Relaxed structures: Ta2Mo3Co3

Hydrostatic pressure was applied to Ta2Mo3Co3. The atoms and the lattice relaxed at each pressure.

Ta2Mo3Co3 (Amm2), at 3 GPa, relaxed in PBE (Quantum ESPRESSO):
{"group": "Amm2", "cell": {"a": 4.362, "b": 5.192, "c": 10.114}, "sites": [["Co", "2a", 0, 0, 0.8376], ["Co", "4e", 0.5, 0.2498, 0.4228], ["Mo", "2b", 0.5, 0, 0.1677], ["Mo", "4d", 0, 0.2445, 0.5628], ["Ta", "2a", 0, 0, 0.3195], ["Ta", "2b", 0.5, 0, 0.7038]]}

Ta2Mo3Co3 (Amm2), at 6 GPa, relaxed in PBE (Quantum ESPRESSO):
{"group": "Amm2", "cell": {"a": 4.345, "b": 5.173, "c": 10.062}, "sites": [["Co", "2a", 0, 0, 0.8372], ["Co", "4e", 0.5, 0.2497, 0.4231], ["Mo", "2b", 0.5, 0, 0.1678], ["Mo", "4d", 0, 0.2446, 0.5629], ["Ta", "2a", 0, 0, 0.3196], ["Ta", "2b", 0.5, 0, 0.7034]]}

Ta2Mo3Co3 (Amm2), at 9 GPa, relaxed in PBE (Quantum ESPRESSO):
{"group": "Amm2", "cell": {"a": 4.329, "b": 5.156, "c": 10.014}, "sites": [["Co", "2a", 0, 0, 0.8369], ["Co", "4e", 0.5, 0.2496, 0.4232], ["Mo", "2b", 0.5, 0, 0.1679], ["Mo", "4d", 0, 0.2447, 0.563], ["Ta", "2a", 0, 0, 0.3197], ["Ta", "2b", 0.5, 0, 0.7031]]}
